Relaxed structures: Sn4SiGeN8

The amount of Al in Sn4SiGeN8 was varied, by putting it in place of one Sn atom (site 3 of 4) in cells of 28 and 14 atoms. In each cell the atoms and the lattice relaxed.

Al substituting for Sn (site 3 of 4) in Sn4SiGeN8 (Pm), 12.5% Al, spin-polarized, relaxed in PBE (VASP):
28
Lattice="0 0 -6.5393 4.2966 -7.2847 0 -4.3842 -7.3348 0" pbc="T T T"
N 2.711 -9.648 -5.724
N -1.479 -7.631 -5.711
Si 1.541 -5.981 -5.691
Sn -1.859 -5.589 -5.69
N 0.114 -4.965 -5.708
Sn 0.389 -2.942 -5.714
N -1.447 -12.285 -5.608
Al -0.469 -11.763 -4.087
N -0.189 -9.868 -4.087
Sn 1.689 -9.008 -4.087
Ge -1.54 -8.608 -4.087
N 1.51 -6.906 -4.087
N -2.988 -5.108 -4.087
N 1.212 -2.114 -4.087
N -1.447 -12.285 -2.566
N -1.479 -7.631 -2.463
Si 1.541 -5.981 -2.483
Sn -1.859 -5.589 -2.484
N 0.114 -4.965 -2.466
Sn 0.389 -2.942 -2.46
N 2.711 -9.648 -2.45
Sn -0.536 -11.744 -0.817
N -0.115 -9.711 -0.817
Sn 1.778 -8.904 -0.817
Ge -1.544 -8.545 -0.817
N 1.588 -6.827 -0.817
N -2.912 -5.189 -0.817
N 1.349 -2.296 -0.817
